Relaxed structures: Pt3PdSi4

Biaxial strain was applied to Pt3PdSi4 in the (010) plane. Positive strain is tensile. Indices refer to the conventional cell of the ordered crystal (Pm). The atoms and the rest of the lattice relaxed, so that the only stress is the imposed one.

Pt3PdSi4 (Pm), -2% biaxial strain in the (010) plane, relaxed in PBEsol (VASP):
{"group": "Pm", "cell": {"a": 5.463, "b": 3.658, "c": 5.839, "beta": 90.09}, "sites": [["Pd", "1a", 0.9977, 0, 0.8092], ["Pt", "1a", 0.498, 0, 0.693], ["Pt", "1b", 0.0016, 0.5, 0.1878], ["Pt", "1b", 0.5022, 0.5, 0.3099], ["Si", "1a", 0.3233, 0, 0.088], ["Si", "1a", 0.8243, 0, 0.4121], ["Si", "1b", 0.1785, 0.5, 0.5884], ["Si", "1b", 0.6744, 0.5, 0.9115]]}

Pt3PdSi4 (Pm), -1% biaxial strain in the (010) plane, relaxed in PBEsol (VASP):
{"group": "Pm", "cell": {"a": 5.519, "b": 3.613, "c": 5.898, "beta": 90.09}, "sites": [["Pd", "1a", 0.9985, 0, 0.8083], ["Pt", "1a", 0.4989, 0, 0.6939], ["Pt", "1b", 0.0008, 0.5, 0.1882], ["Pt", "1b", 0.5016, 0.5, 0.3094], ["Si", "1a", 0.3221, 0, 0.0851], ["Si", "1a", 0.8231, 0, 0.4151], ["Si", "1b", 0.1797, 0.5, 0.585], ["Si", "1b", 0.6752, 0.5, 0.915]]}

Pt3PdSi4 (Pm), +1% biaxial strain in the (010) plane, relaxed in PBEsol (VASP):
{"group": "Pm", "cell": {"a": 5.631, "b": 3.524, "c": 6.018, "beta": 90.09}, "sites": [["Pd", "1a", 0.0002, 0, 0.8067], ["Pt", "1a", 0.5008, 0, 0.6959], ["Pt", "1b", 0.5003, 0.5, 0.3081], ["Pt", "1b", 0.9991, 0.5, 0.1889], ["Si", "1a", 0.3195, 0, 0.08], ["Si", "1a", 0.8216, 0, 0.4208], ["Si", "1b", 0.1815, 0.5, 0.5785], ["Si", "1b", 0.6771, 0.5, 0.9212]]}

Pt3PdSi4 (Pm), +2% biaxial strain in the (010) plane, relaxed in PBEsol (VASP):
{"group": "Pm", "cell": {"a": 5.686, "b": 3.482, "c": 6.077, "beta": 90.09}, "sites": [["Pd", "1a", 0.0013, 0, 0.8057], ["Pt", "1a", 0.5019, 0, 0.6969], ["Pt", "1b", 0.4994, 0.5, 0.3075], ["Pt", "1b", 0.9981, 0.5, 0.1892], ["Si", "1a", 0.3184, 0, 0.0778], ["Si", "1a", 0.8206, 0, 0.423], ["Si", "1b", 0.1825, 0.5, 0.5757], ["Si", "1b", 0.6778, 0.5, 0.924]]}

Pt3PdSi4 (Pm), +2% biaxial strain in the (010) plane, other dimensions held, relaxed in PBEsol (VASP):
{"group": "Pm", "cell": {"a": 5.686, "b": 3.567, "c": 6.077, "beta": 90.09}, "sites": [["Pd", "1a", 0.0037, 0, 0.8054], ["Pt", "1a", 0.5041, 0, 0.6973], ["Pt", "1b", 0.4971, 0.5, 0.3066], ["Pt", "1b", 0.9955, 0.5, 0.1903], ["Si", "1a", 0.3178, 0, 0.0809], ["Si", "1a", 0.8195, 0, 0.4199], ["Si", "1b", 0.1841, 0.5, 0.5788], ["Si", "1b", 0.6783, 0.5, 0.9207]]}
